Relaxed structures: Zr8Pt2AgAu

Biaxial strain was applied to Zr8Pt2AgAu in the (100) plane. Positive strain is tensile. Indices refer to the conventional cell of the ordered crystal (I4/mmm). On the tetragonal axes of the simpler crystal in which Au and Ag aren't told apart, (100) is of the type {110}. The atoms and the rest of the lattice relaxed, so that the only stress is the imposed one.

Zr8Pt2AgAu (I4/mmm), -0.8% biaxial strain in the (100) plane, relaxed in r2SCAN:
{"group": "Immm", "cell": {"a": 4.682, "b": 4.761, "c": 22.032}, "sites": [["Ag", "2b", 0, 0.5, 0.5], ["Au", "2d", 0, 0.5, 0], ["Pt", "4i", 0, 0, 0.2499], ["Zr", "4i", 0, 0, 0.0834], ["Zr", "4i", 0, 0, 0.4167], ["Zr", "4j", 0, 0.5, 0.1754], ["Zr", "4j", 0, 0.5, 0.3252]]}

Zr8Pt2AgAu (I4/mmm), -0.8% biaxial strain in the (100) plane, relaxed in PBEsol:
{"group": "Immm", "cell": {"a": 4.649, "b": 4.728, "c": 21.687}, "sites": [["Ag", "2b", 0, 0.5, 0.5], ["Au", "2d", 0, 0.5, 0], ["Pt", "4i", 0, 0, 0.2499], ["Zr", "4i", 0, 0, 0.0831], ["Zr", "4i", 0, 0, 0.417], ["Zr", "4j", 0, 0.5, 0.1752], ["Zr", "4j", 0, 0.5, 0.3252]]}

Zr8Pt2AgAu (I4/mmm), -0.8% biaxial strain in the (100) plane, relaxed in HSE06:
{"group": "Immm", "cell": {"a": 4.663, "b": 4.738, "c": 22.166}, "sites": [["Ag", "2b", 0, 0.5, 0.5], ["Au", "2d", 0, 0.5, 0], ["Pt", "4i", 0, 0, 0.2498], ["Zr", "4i", 0, 0, 0.0842], ["Zr", "4i", 0, 0, 0.4159], ["Zr", "4j", 0, 0.5, 0.1753], ["Zr", "4j", 0, 0.5, 0.3253]]}

Zr8Pt2AgAu (I4/mmm), -1.6% biaxial strain in the (100) plane, relaxed in r2SCAN:
{"group": "Immm", "cell": {"a": 4.644, "b": 4.804, "c": 21.855}, "sites": [["Ag", "2b", 0, 0.5, 0.5], ["Au", "2d", 0, 0.5, 0], ["Pt", "4i", 0, 0, 0.2498], ["Zr", "4i", 0, 0, 0.0833], ["Zr", "4i", 0, 0, 0.4169], ["Zr", "4j", 0, 0.5, 0.1752], ["Zr", "4j", 0, 0.5, 0.3253]]}

Zr8Pt2AgAu (I4/mmm), -1.6% biaxial strain in the (100) plane, relaxed in PBEsol:
{"group": "Immm", "cell": {"a": 4.611, "b": 4.77, "c": 21.512}, "sites": [["Ag", "2b", 0, 0.5, 0.5], ["Au", "2d", 0, 0.5, 0], ["Pt", "4i", 0, 0, 0.2499], ["Zr", "4i", 0, 0, 0.083], ["Zr", "4i", 0, 0, 0.4172], ["Zr", "4j", 0, 0.5, 0.175], ["Zr", "4j", 0, 0.5, 0.3254]]}

Zr8Pt2AgAu (I4/mmm), -1.6% biaxial strain in the (100) plane, relaxed in HSE06:
{"group": "Immm", "cell": {"a": 4.625, "b": 4.778, "c": 21.987}, "sites": [["Ag", "2b", 0, 0.5, 0.5], ["Au", "2d", 0, 0.5, 0], ["Pt", "4i", 0, 0, 0.2498], ["Zr", "4i", 0, 0, 0.0841], ["Zr", "4i", 0, 0, 0.4161], ["Zr", "4j", 0, 0.5, 0.1752], ["Zr", "4j", 0, 0.5, 0.3254]]}

Zr8Pt2AgAu (I4/mmm), -2.4% biaxial strain in the (100) plane, relaxed in r2SCAN:
{"group": "Immm", "cell": {"a": 4.606, "b": 4.847, "c": 21.677}, "sites": [["Ag", "2b", 0, 0.5, 0.5], ["Au", "2d", 0, 0.5, 0], ["Pt", "4i", 0, 0, 0.2498], ["Zr", "4i", 0, 0, 0.0833], ["Zr", "4i", 0, 0, 0.4171], ["Zr", "4j", 0, 0.5, 0.175], ["Zr", "4j", 0, 0.5, 0.3254]]}

Zr8Pt2AgAu (I4/mmm), -2.4% biaxial strain in the (100) plane, relaxed in PBEsol:
{"group": "Immm", "cell": {"a": 4.574, "b": 4.812, "c": 21.337}, "sites": [["Ag", "2b", 0, 0.5, 0.5], ["Au", "2d", 0, 0.5, 0], ["Pt", "4i", 0, 0, 0.2498], ["Zr", "4i", 0, 0, 0.083], ["Zr", "4i", 0, 0, 0.4174], ["Zr", "4j", 0, 0.5, 0.1748], ["Zr", "4j", 0, 0.5, 0.3255]]}

Zr8Pt2AgAu (I4/mmm), -2.4% biaxial strain in the (100) plane, relaxed in HSE06:
{"group": "Immm", "cell": {"a": 4.587, "b": 4.819, "c": 21.808}, "sites": [["Ag", "2b", 0, 0.5, 0.5], ["Au", "2d", 0, 0.5, 0], ["Pt", "4i", 0, 0, 0.2498], ["Zr", "4i", 0, 0, 0.084], ["Zr", "4i", 0, 0, 0.4163], ["Zr", "4j", 0, 0.5, 0.175], ["Zr", "4j", 0, 0.5, 0.3255]]}

Zr8Pt2AgAu (I4/mmm), -2.4% biaxial strain in the (100) plane, other dimensions held, relaxed in r2SCAN:
{"group": "Immm", "cell": {"a": 4.606, "b": 4.72, "c": 21.677}, "sites": [["Ag", "2b", 0, 0.5, 0.5], ["Au", "2d", 0, 0.5, 0], ["Pt", "4i", 0, 0, 0.2499], ["Zr", "4i", 0, 0, 0.0831], ["Zr", "4i", 0, 0, 0.4171], ["Zr", "4j", 0, 0.5, 0.1749], ["Zr", "4j", 0, 0.5, 0.3256]]}

Zr8Pt2AgAu (I4/mmm), -2.4% biaxial strain in the (100) plane, other dimensions held, relaxed in PBEsol:
{"group": "Immm", "cell": {"a": 4.574, "b": 4.686, "c": 21.337}, "sites": [["Ag", "2b", 0, 0.5, 0.5], ["Au", "2d", 0, 0.5, 0], ["Pt", "4i", 0, 0, 0.2499], ["Zr", "4i", 0, 0, 0.0828], ["Zr", "4i", 0, 0, 0.4173], ["Zr", "4j", 0, 0.5, 0.1747], ["Zr", "4j", 0, 0.5, 0.3257]]}

Zr8Pt2AgAu (I4/mmm), -2.4% biaxial strain in the (100) plane, other dimensions held, relaxed in HSE06:
{"group": "Immm", "cell": {"a": 4.587, "b": 4.7, "c": 21.808}, "sites": [["Ag", "2b", 0, 0.5, 0.5], ["Au", "2d", 0, 0.5, 0], ["Pt", "4i", 0, 0, 0.2499], ["Zr", "4i", 0, 0, 0.0838], ["Zr", "4i", 0, 0, 0.4164], ["Zr", "4j", 0, 0.5, 0.1749], ["Zr", "4j", 0, 0.5, 0.3257]]}
